Relaxed structures: Cu2HgSiSe4

In Cu2HgSiSe4, one Si atom in 4 was replaced by Ga or Ge. All runs used one cell of 32 atoms, in which the atoms and the lattice relaxed.

Cu2HgSiSe4 (Pmn21), relaxed in GAM (VASP):
{"group": "Pmn2_1", "cell": {"a": 8.306, "b": 7.05, "c": 6.795}, "sites": [["Cu", "4b", 0.2481, 0.8233, 0.4979], ["Hg", "2a", 0, 0.6484, 0.9982], ["Se", "2a", 0, 0.2899, 0.8326], ["Se", "2a", 0, 0.6368, 0.4064], ["Se", "4b", 0.2204, 0.1607, 0.3676], ["Si", "2a", 0, 0.3196, 0.4931]]}

Ga substituting for Si in Cu2HgSiSe4 (Pmn21), 1 in 4, relaxed in r2SCAN (VASP):
32
Lattice="0 6.8512 6.6166 0 -6.8483 6.6136 8.023 0.0015 6.6151" pbc="T T T"
Si 0 -2.217 3.332
Cu 1.998 1.154 3.333
Se 0 2.303 3.943
Se 1.832 -1.113 4.18
Hg 0 -4.401 6.604
Cu 2.026 -1.186 6.588
Hg 0 2.367 6.56
Cu 5.984 -1.178 6.654
Si 4.009 2.197 6.669
Se 4.001 -2.417 7.262
Se 2.188 -5.761 7.533
Se 2.202 1.065 7.534
Se 5.835 1.089 7.534
Se 0 -1.961 7.564
Se 0 4.842 7.645
Hg 3.918 -2.351 9.939
Cu 2.016 1.197 9.949
Cu 6.025 1.156 9.949
Hg 4.105 4.499 9.94
Ga 0 -2.21 9.963
Se 0 2.397 10.53
Se 6.191 -1.111 10.796
Se 1.868 -1.007 10.89
Se 6.155 5.842 10.892
Se 3.994 -4.834 10.977
Se 4.029 2.016 10.978
Cu 5.997 -1.184 13.203
Cu 2.039 -1.177 13.269
Si 4.014 2.199 13.284
Se 4.022 -2.416 13.878
Se 5.821 1.066 14.149
Cu 6.007 1.198 16.564

Ga substituting for Si in Cu2HgSiSe4 (Pmn21), 1 in 4, relaxed in PBEsol (VASP):
32
Lattice="0 6.8066 6.5697 0 -6.8049 6.568 7.9699 0.0008 6.5688" pbc="T T T"
Si 0 -2.21 3.311
Cu 1.986 1.142 3.305
Se 0 2.263 3.925
Se 1.838 -1.093 4.158
Cu 2.013 -1.169 6.54
Hg 0 2.356 6.531
Hg 0 -4.374 6.561
Cu 5.943 -1.163 6.608
Si 3.983 2.193 6.623
Se 3.973 -2.369 7.219
Se 2.156 -5.734 7.487
Se 0 -1.942 7.495
Se 2.171 1.046 7.489
Se 5.814 1.072 7.488
Se 0 4.818 7.566
Hg 3.901 -2.35 9.874
Ga 0 -2.209 9.894
Cu 5.984 1.143 9.874
Cu 2.001 1.183 9.876
Hg 4.068 4.456 9.875
Se 0 2.35 10.465
Se 6.132 -1.092 10.727
Se 1.867 -0.997 10.817
Se 6.103 5.809 10.818
Se 3.968 -4.812 10.875
Se 4.002 1.993 10.876
Cu 5.957 -1.168 13.109
Cu 2.027 -1.163 13.177
Si 3.987 2.194 13.192
Se 3.997 -2.368 13.787
Se 5.798 1.047 14.058
Cu 5.969 1.184 16.445

Ga substituting for Si in Cu2HgSiSe4 (Pmn21), 1 in 4, relaxed in GAM (VASP):
32
Lattice="0 7.1006 6.8297 0 -7.096 6.8248 8.2902 0.0023 6.8273" pbc="T T T"
Si 0 -2.29 3.423
Cu 2.043 1.218 3.455
Se 0 2.433 4.085
Se 1.837 -1.177 4.273
Hg 0 -4.551 6.826
Cu 2.079 -1.261 6.797
Cu 6.181 -1.235 6.849
Hg 0 2.454 6.793
Si 4.144 2.272 6.885
Se 4.133 -2.589 7.493
Se 2.311 -5.94 7.741
Se 2.331 1.132 7.744
Se 5.979 1.159 7.743
Se 0 -2.046 7.82
Se 0 5.01 7.938
Hg 4.062 -2.436 10.279
Ga 0 -2.275 10.283
Cu 6.247 1.221 10.282
Cu 2.092 1.251 10.285
Hg 4.228 4.662 10.282
Se 0 2.569 10.852
Se 6.453 -1.175 11.1
Se 1.928 -1.051 11.21
Se 6.362 6.048 11.213
Se 4.119 -4.99 11.392
Se 4.171 2.108 11.395
Cu 6.211 -1.258 13.624
Cu 2.109 -1.233 13.676
Si 4.146 2.274 13.712
Se 4.157 -2.586 14.321
Se 5.96 1.134 14.572
Cu 6.198 1.253 17.113

Ge substituting for Si in Cu2HgSiSe4 (Pmn21), 1 in 4, relaxed in r2SCAN (VASP):
32
Lattice="0 6.828 6.6001 0 -6.8328 6.605 8.0627 -0.0024 6.6025" pbc="T T T"
Si 0 -2.204 3.344
Cu 2.007 1.162 3.317
Se 0 2.296 3.948
Se 1.831 -1.097 4.192
Hg 0 -4.435 6.593
Cu 2.041 -1.185 6.593
Cu 6.026 -1.179 6.631
Hg 0 2.384 6.609
Si 4.03 2.195 6.655
Se 4.03 -2.403 7.234
Se 2.206 -5.747 7.515
Se 2.215 1.071 7.511
Se 5.856 1.084 7.512
Se 0 -1.955 7.564
Se 0 4.855 7.644
Hg 4.006 -2.394 9.905
Cu 2.017 1.201 9.918
Cu 6.055 1.159 9.92
Hg 4.057 4.436 9.903
Ge 0 -2.213 9.953
Se 0 2.389 10.513
Se 6.232 -1.099 10.795
Se 1.881 -1.028 10.844
Se 6.182 5.802 10.842
Se 4.022 -4.857 10.961
Se 4.041 1.974 10.958
Cu 2.037 -1.181 13.233
Cu 6.022 -1.187 13.196
Si 4.033 2.192 13.258
Se 4.033 -2.405 13.836
Se 5.848 1.069 14.114
Cu 6.046 1.198 16.52

Ge substituting for Si in Cu2HgSiSe4 (Pmn21), 1 in 4, relaxed in PBEsol (VASP):
32
Lattice="0 6.787 6.5548 0 -6.7906 6.5585 8.0131 -0.0018 6.5566" pbc="T T T"
Si 0 -2.197 3.322
Cu 1.996 1.156 3.289
Se 0 2.253 3.933
Se 1.837 -1.077 4.167
Cu 2.033 -1.178 6.545
Hg 0 -4.395 6.555
Cu 5.987 -1.171 6.583
Si 4.007 2.188 6.611
Hg 0 2.372 6.577
Se 4.005 -2.359 7.193
Se 2.171 -5.722 7.465
Se 0 -1.927 7.489
Se 2.186 1.05 7.464
Se 5.842 1.066 7.463
Se 0 4.836 7.566
Hg 3.983 -2.385 9.848
Cu 2.002 1.194 9.844
Cu 6.017 1.154 9.846
Hg 4.03 4.404 9.846
Ge 0 -2.207 9.887
Se 0 2.347 10.449
Se 6.176 -1.079 10.723
Se 1.885 -1.009 10.773
Se 6.128 5.78 10.771
Se 3.999 -4.838 10.86
Se 4.014 1.951 10.858
Cu 2.026 -1.173 13.14
Cu 5.98 -1.179 13.101
Si 4.006 2.186 13.168
Se 4.008 -2.361 13.75
Se 5.827 1.048 14.021
Cu 6.011 1.192 16.401

Ge substituting for Si in Cu2HgSiSe4 (Pmn21), 1 in 4, relaxed in GAM (VASP):
32
Lattice="0 7.0747 6.8139 0 -7.0773 6.8166 8.3338 -0.0013 6.8153" pbc="T T T"
Si 0 -2.272 3.44
Cu 2.061 1.23 3.435
Se 0 2.454 4.081
Se 1.837 -1.155 4.291
Hg 0 -4.596 6.808
Cu 2.1 -1.253 6.805
Cu 6.227 -1.237 6.84
Si 4.168 2.264 6.868
Hg 0 2.463 6.851
Se 4.163 -2.574 7.462
Se 2.329 -5.927 7.724
Se 2.345 1.133 7.724
Se 6.005 1.149 7.723
Se 0 -2.041 7.84
Se 0 5.014 7.942
Hg 4.16 -2.48 10.236
Hg 4.174 4.596 10.235
Ge 0 -2.27 10.268
Cu 6.273 1.228 10.251
Cu 2.096 1.259 10.251
Se 0 2.563 10.837
Se 6.496 -1.157 11.106
Se 1.919 -1.082 11.164
Se 6.414 5.994 11.163
Se 4.153 -5.009 11.372
Se 4.181 2.067 11.371
Cu 6.234 -1.255 13.62
Cu 2.107 -1.239 13.655
Si 4.166 2.263 13.683
Se 4.171 -2.576 14.278
Se 5.989 1.131 14.539
Cu 6.238 1.257 17.066
